Relaxed structures: TiFeH2

Biaxial strain was applied to TiFeH2 in the (001) plane. Positive strain is tensile. The atoms and the rest of the lattice relaxed, so that the only stress is the imposed one.

TiFeH2 (Cmmm), spin-polarized, relaxed in PBE (VASP):
{"group": "Cmmm", "cell": {"a": 6.132, "b": 7.025, "c": 2.776}, "sites": [["Fe", "4g", 0.2051, 0.5, 0], ["H", "2a", 0, 0, 0], ["H", "2c", 0, 0.5, 0.5], ["H", "4e", 0.25, 0.25, 0], ["Ti", "4j", 0, 0.2175, 0.5]]}

TiFeH2 (Cmmm), -0.8% biaxial strain in the (001) plane, spin-polarized, relaxed in PBE (VASP):
{"group": "Cmmm", "cell": {"a": 6.084, "b": 6.971, "c": 2.797}, "sites": [["Fe", "4g", 0.2062, 0, 0], ["H", "2b", 0, 0.5, 0], ["H", "2d", 0, 0, 0.5], ["H", "4e", 0.25, 0.25, 0], ["Ti", "4j", 0, 0.2824, 0.5]]}

TiFeH2 (Cmmm), -1.6% biaxial strain in the (001) plane, spin-polarized, relaxed in PBE (VASP):
{"group": "Cmmm", "cell": {"a": 6.035, "b": 6.915, "c": 2.813}, "sites": [["Fe", "4g", 0.2064, 0.5, 0], ["H", "2a", 0, 0, 0], ["H", "2c", 0, 0.5, 0.5], ["H", "4e", 0.25, 0.25, 0], ["Ti", "4j", 0, 0.2173, 0.5]]}

TiFeH2 (Cmmm), -2.4% biaxial strain in the (001) plane, spin-polarized, relaxed in PBE (VASP) (doubtful):
{"group": "Cmmm", "cell": {"a": 5.986, "b": 6.858, "c": 2.827}, "sites": [["Fe", "4g", 0.2065, 0.5, 0], ["H", "2a", 0, 0, 0], ["H", "2c", 0, 0.5, 0.5], ["H", "4e", 0.25, 0.25, 0], ["Ti", "4j", 0, 0.217, 0.5]]}

TiFeH2 (Cmmm), -2.4% biaxial strain in the (001) plane, other dimensions held, spin-polarized, relaxed in PBE (VASP):
{"group": "Cmmm", "cell": {"a": 5.986, "b": 6.858, "c": 2.775}, "sites": [["Fe", "4g", 0.2064, 0.5, 0], ["H", "2a", 0, 0, 0], ["H", "2c", 0, 0.5, 0.5], ["H", "4e", 0.25, 0.25, 0], ["Ti", "4j", 0, 0.2171, 0.5]]}
